Monoclinic ScInTa2O8 from first principles

This crystal was built from ScTaO4 (Cmc21; itself made from LaTaO4 by substitution) by replacing 50% of the Sc by In in an ordered pattern.

How was it computed?
r2SCAN: meta-GGA DFT (VASP), gave the structure
PBEsol: plane-wave DFT (GPAW), relaxed for itself
MACE-MPA-0: machine-learned potential, relaxed for itself

Computing times, on virtual CPUs of a shared server
Method | k-points | One run
r2SCAN (VASP) | 7×7×5 | not given
r2SCAN (GPAW) | 7×7×5 | 26 min on 8 CPUs
PBEsol (GPAW) | 7×7×5 | 6.6 min on 8 CPUs
rSCAN (GPAW) | 7×7×5 | 25 min on 8 CPUs
MACE-MPA-0 | n/a | under 1 s on 1 CPU
One run is the wall time to compute the 12-atom cell from scratch, at fixed geometry with those k-points, plus any analysis of its bands, orbitals and charges, which differs between methods.

A machine-learned potential finds that this structure, once disturbed, distorts and gains at least 110 meV per atom.

Where are the atoms?
The crystal is monoclinic (Cm). Its primitive cell in extended XYZ format, in Å:
12
Lattice="-7.9 1.8544 0.0336 7.9 1.8544 -0.0336 0.0221 0 -5.2474" pbc="T T T"
O -6.208 1.854 -4.193
O 6.203 1.854 -1.654
O 0.231 1.854 -0.194
O -0.195 1.854 -2.791
O -3.268 1.854 -2.336
O 3.294 1.854 -4.927
O -2.526 1.854 -4.835
O 2.655 1.854 -2.272
In -4.684 1.854 -0.753
Sc 4.655 1.854 -3.365
Ta -1.375 1.854 -1.105
Ta 1.353 1.854 -3.759

Sc has 7 O at 2.07 to 2.49 Å; Ta has 6 O at 1.83 to 2.27 Å; In has 7 O at 2.12 to 2.44 Å.

What does the calculation predict?
Method | Band gap (eV) | Formation energy (eV/atom) | Volume per atom (Å³) | Harmonic-mean electron mass (m_e)
r2SCAN | 3.47 | −2.927 | 12.81 | 1.157
PBEsol | 2.87 | −2.679 | 12.77 | n/a
MACE-MPA-0 | n/a | −2.814 | 13.30 | n/a

In r2SCAN the gap is nearly direct; the valence edge is mainly O p.

What is known of its stability?
At 0 K, MACE-MPA-0 finds it unstable against strain.